Crystal record: TiVCo2Bi2 (P-4m2)

This crystal was derived from VCoSb (F-43m) by replacing 50% of the V by W in an ordered pattern, then replacing W by Ti, then replacing Sb by Bi.

How was it computed?
We optimised the atoms and lattice with plane-wave r2SCAN in our DFT code, keeping the symmetry. For comparison we relaxed it with PBEsol (our DFT code) and the machine-learned potential PET-OMat-S.

Computing times, on virtual CPUs of a shared AMD EPYC server
Method | k-points | One run
r2SCAN (our DFT code) | 9×9×6 | 2.4 min on 1 CPU
PBEsol (our DFT code) | 9×9×6 | 73 s on 1 CPU
r2SCAN+rVV10 (our DFT code) | 9×9×6 | 3.2 min on 2 CPUs
MS0 (VASP) | 9×9×6 | not given
PET-OMat-S | n/a | under 1 s on 1 CPU
PBEsol+DMFT (w2dynamics) | 10×10×8 | not given
One run is the wall time to compute the 6-atom cell from scratch, at fixed geometry with those k-points, plus any analysis of its bands, orbitals and charges, which differs between methods. DMFT's k-points and times are for primitive cells, which can have fewer atoms, and one run covers its bands and all the iterations of its loop.

r2SCAN tends to overstate a metal's moments. Bulk TiVCo2Bi2 was computed with parallel spins. At its relaxed geometry under PBEsol, the lower of two antiparallel starts ends about 15 meV per magnetic atom higher, and no other order was tried. That test may not hold for r2SCAN, which finds much larger moments.

Where are the atoms?
data_TiVCo2Bi2
_symmetry_space_group_name_H-M 'P-4m2'
_symmetry_Int_Tables_number 115
_cell_length_a 4.232
_cell_length_b 4.232
_cell_length_c 5.998
_cell_angle_alpha 90
_cell_angle_beta 90
_cell_angle_gamma 90
loop_
_atom_site_label
_atom_site_fract_x
_atom_site_fract_y
_atom_site_fract_z
Ti1 0 0 0
V1 0.5 0.5 0.5
Co1 0.5 0 0.2496
Bi1 0 0 0.5
Bi2 0.5 0.5 0

What is known of its stability?
At 0 K, r2SCAN finds no imaginary vibration at the zone centre.

What does the calculation predict?
Property | r2SCAN | PBEsol | PET-OMat-S
Formation energy (eV/atom) | n/a | −0.083 | −0.044
Spin moment per atom (μB) | n/a | 0.17 | n/a
Volume per atom (Å³) | n/a | 17.33 | 18.04
Bulk modulus (GPa) | n/a | 136 | 122

The hybrid HSE06 in our DFT code has no result, as its electronic state failed the program's own checks. The hybrid HSE06 in the program VASP has no result, as it failed a test of convergence. Dynamical mean-field theory (PBEsol+DMFT in w2dynamics; U = 7.3 eV and J = 0.88 eV on Co d; U = 3.7 eV and J = 0.57 eV on Ti d; U = 4.9 eV and J = 0.64 eV on V d) describes the paramagnet at 600 K. Such results depend on U and J. The paramagnet is a metal whose quasiparticles are damped, so its mass enhancement is rough. It has a mass enhancement of 2.1 and unscreened d moments of up to 1.4 μB.